Computed properties of Ti2SiGeO8 (I-4m2)

This crystal was derived from HfSiO4 (I41/amd) by replacing 50% of the Si by Ge in an ordered pattern, then replacing Hf by Ti.

Our DFT code relaxed the cell in HSE06, with our DFT code's soft PAW datasets, plane waves to 420 eV, Gaussian smearing of 0.02 eV. A copy was also relaxed with r2SCAN (our DFT code) and the machine-learned potential SevenNet-0.

Computing times, on virtual CPUs of a shared AMD EPYC server
Method | k-points | One run
HSE06 (our DFT code) | 6×6×6 | 60 s on 4 CPUs
r2SCAN (our DFT code) | 6×6×6 | 36 s on 1 CPU
r2SCAN+D3(BJ)-ATM (our DFT code) | 6×6×6 | 23 s on 1 CPU
r2SCAN-L (VASP) | 6×6×6 | not given
HISS (our DFT code) | 3×3×3 | 40 s on 1 CPU
SevenNet-0 | n/a | under 1 s on 1 CPU
One run is the wall time to compute the 12-atom cell from scratch, at fixed geometry with those k-points, plus any analysis of its bands, orbitals and charges, which differs between methods. Semilocal runs correct the energies, forces and stresses of HISS (our DFT code) for a coarse k-mesh, and a single run's time leaves them out.

Property | Method and value
Band gap (eV) | HSE06 gives 4.42, r2SCAN gives 3.10
Formation energy (eV/atom) | HSE06 gives −2.591, r2SCAN gives −2.728, SevenNet-0 gives −2.500
Volume per atom (Å³) | HSE06 gives 9.98, r2SCAN gives 10.07, SevenNet-0 gives 10.42
Bulk modulus (GPa) | SevenNet-0 gives 228
Harmonic-mean electron mass (m_e) | r2SCAN gives 3.616

r2SCAN-L in the program VASP disagrees on the harmonic-mean electron mass, giving 4.861 m_e.

At 0 K, HSE06 finds no imaginary vibration at the zone centre.

data_Ti2SiGeO8
_symmetry_space_group_name_H-M 'I-4m2'
_symmetry_Int_Tables_number 119
_cell_length_a 6.287
_cell_length_b 6.287
_cell_length_c 6.061
_cell_angle_alpha 90
_cell_angle_beta 90
_cell_angle_gamma 90
loop_
_atom_site_label
_atom_site_fract_x
_atom_site_fract_y
_atom_site_fract_z
O1 0 0.1963 0.3012
O2 0.3087 0 0.0698
Ge1 0 0 0.5
Si1 0.5 0 0.25
Ti1 0 0.5 0.25
Ti2 0 0 0

Ti has 8 O at 1.93 to 2.28 Å; Si has 4 O at 1.62 Å; Ge has 4 O at 1.72 Å.